Relaxed structures: GaAl3N3P

In GaAl3N3P, every P atom was replaced by As or Sb. Each began in the structure of GaAl3N3P, and the atoms and the lattice relaxed within its symmetry.

GaAl3N3As (Amm2), relaxed in r2SCAN (VASP):
{"group": "Amm2", "cell": {"a": 3.308, "b": 6.808, "c": 9.345}, "sites": [["Al", "2a", 0, 0, 0.9984], ["Al", "4e", 0.5, 0.22, 0.7347], ["As", "2b", 0.5, 0, 0.3694], ["Ga", "2a", 0, 0, 0.5327], ["N", "2b", 0.5, 0, 0.8707], ["N", "4d", 0, 0.2425, 0.1296]]}

GaAl3N3As (Amm2), relaxed in PBEsol (VASP):
{"group": "Amm2", "cell": {"a": 3.272, "b": 6.829, "c": 9.407}, "sites": [["Al", "2a", 0, 0, 0.9995], ["Al", "4e", 0.5, 0.217, 0.7344], ["As", "2b", 0.5, 0, 0.3668], ["Ga", "2a", 0, 0, 0.5349], ["N", "2b", 0.5, 0, 0.8722], ["N", "4d", 0, 0.2427, 0.1289]]}

GaAl3N3Sb (Amm2), unstable to distortion according to a learned potential, relaxed in PBEsol (VASP):
{"group": "Amm2", "cell": {"a": 3.222, "b": 7.141, "c": 9.781}, "sites": [["Al", "2a", 0, 0, 0.9988], ["Al", "4e", 0.5, 0.2015, 0.7292], ["Ga", "2a", 0, 0, 0.5537], ["N", "2b", 0.5, 0, 0.8737], ["N", "4d", 0, 0.2406, 0.1283], ["Sb", "2b", 0.5, 0, 0.3588]]}

GaAl3N3As (Amm2), held on the lattice of GaAl3N3P, relaxed in r2SCAN (VASP):
{"group": "Amm2", "cell": {"a": 3.295, "b": 6.698, "c": 9.233}, "sites": [["Al", "2a", 0, 0, 0.998], ["Al", "4e", 0.5, 0.2202, 0.7339], ["As", "2b", 0.5, 0, 0.3706], ["Ga", "2a", 0, 0, 0.5335], ["N", "2b", 0.5, 0, 0.8706], ["N", "4d", 0, 0.24, 0.1298]]}

GaAl3N3As (Amm2), held on the lattice of GaAl3N3P, relaxed in PBEsol (VASP):
{"group": "Amm2", "cell": {"a": 3.295, "b": 6.708, "c": 9.226}, "sites": [["Al", "2a", 0, 0, 0.999], ["Al", "4e", 0.5, 0.2176, 0.7332], ["As", "2b", 0.5, 0, 0.3687], ["Ga", "2a", 0, 0, 0.5346], ["N", "2b", 0.5, 0, 0.8721], ["N", "4d", 0, 0.2403, 0.1296]]}
